Trigonal Fe3Zn from first principles

This crystal was derived from Co3Zn (R-3m) by replacing Co by Fe.

Method
PBEsol: plane-wave DFT (VASP), gave the structure
PET-OMat-S: machine-learned potential, relaxed for itself
r2SCAN: meta-GGA DFT (VASP), at the PBEsol geometry

Computing times, on virtual CPUs of a shared Intel Xeon server
Method | k-points | One run
PBEsol (VASP) | 18×18×18 | not given
r2SCAN (VASP) | 18×18×18 | not given
PET-OMat-S | n/a | under 1 s on 1 CPU
PBEsol+DMFT (w2dynamics) | 18×18×18 | 15 min on 8 CPUs
One run is the wall time to compute the 4-atom cell from scratch, at fixed geometry with those k-points, plus any analysis of its bands, orbitals and charges, which differs between methods. DMFT's k-points and times are for primitive cells, which can have fewer atoms, and one run covers its bands and all the iterations of its loop.

The anisotropy is the energy with the spins across an axis, as a mean over such directions, less that with them along it. Here that axis is the crystal's main axis of symmetry. It is the spin-orbit part alone, with no dipolar or shape energy, for a perfectly ordered crystal at 0 K, from the magnetic force theorem on a finer k-mesh than the one listed (in the first method, 29×29×29). In tests on 17 metals, PBEsol gave the measured sign for 16, but came within a factor of two for only 10. Bulk Fe3Zn was computed with parallel spins. At its relaxed geometry under PBEsol, one antiparallel start ends within 15 meV per magnetic atom, so the true order is left open.

Structure
Trigonal, R-3m (No. 166, hexagonal axes), with a = 2.479 Å, c = 24.552 Å
Fe 3a (0, 0, 0), 6c (0, 0, 0.2545)
Zn 3b (0, 0, 1/2)

Stability
At 0 K, PET-OMat-S finds no imaginary vibration in a supercell of 64 atoms. In PBEsol it is unstable against its elements.

Properties
Formation energy (eV/atom): PBEsol gives 0.093, PET-OMat-S gives 0.091
Spin moment per atom (μB): PBEsol gives 0.88, r2SCAN gives 1.90
Volume per atom (Å³): PBEsol gives 10.89, PET-OMat-S gives 11.18
Magnetocrystalline anisotropy (positive for an easy axis), in meV/atom: PBEsol gives −0.034

It has no band gap in PBEsol, and the states at the Fermi level are mainly Fe d. LDA in the program Quantum ESPRESSO disagrees on the spin moment per atom, giving 0.00 μB. Dynamical mean-field theory (PBEsol+DMFT in w2dynamics; U = 6.6 eV and J = 0.82 eV on Fe d) describes the paramagnet at 600 K. Such results depend on U and J. The paramagnet is a metal whose quasiparticles are damped, so its mass enhancement is rough. It has a mass enhancement of 2.2 and unscreened d moments of up to 1.0 μB.